Crystal record: Ta2Nb3VN6 (P3m1)

This crystal was derived from Ta2Nb3WN6 (P3m1; itself made from NbN by substitution) by replacing W by V.

Method
Structure relaxed by PBE in the program GPAW. Relaxed separately: the machine-learned potential PET-MAD-S 1.6.

Computing times, on virtual CPUs of a shared server
Method | k-points | One run
PBE (GPAW) | 12×12×2 | 6.8 min on 8 CPUs
PET-MAD-S 1.6 | n/a | under 1 s on 1 CPU
One run is the wall time to compute the 12-atom cell from scratch, at fixed geometry with those k-points, plus any analysis of its bands, orbitals and charges, which differs between methods.

A machine-learned potential finds that this structure, once disturbed, distorts and gains at least 34 meV per atom. The density of states is a broadened average over interpolated bands, and can be 20% or more from the value at the Fermi level itself. A review of the runs doubts the density of states, as the average over energy may be far from the value at the Fermi level itself, and can even change the other way.

Properties
Method | Formation energy (eV/atom) | Volume per atom (Å³) | Bulk modulus (GPa) | Density of states within 0.4 eV of E_F (states/eV per atom)
PBE | −0.762 | 12.76 | n/a | 0.43
PET-MAD-S 1.6 | −0.956 | 12.62 | 228 | n/a

It has no band gap in PBE, and the states at the Fermi level are mainly V d and Nb d.

Stability
At 0 K, PET-MAD-S 1.6 finds no imaginary vibration in a supercell of 48 atoms.

Structure
The crystal is trigonal (P3m1). Its primitive cell in extended XYZ format, in Å:
12
Lattice="3.1509 0 0 -1.5755 2.7288 0 0 0 17.8065" pbc="T T T"
N 0 1.819 1.952
N 1.575 0.91 4.989
N 0 1.819 8.014
N 1.575 0.91 11.047
N 0 1.819 14.073
N 1.575 0.91 17.194
Nb 1.575 0.91 3.015
Nb 0 1.819 6.034
Nb 1.575 0.91 9.058
Ta 0 1.819 12.102
Ta 1.575 0.91 15.184
V 0 1.819 0.082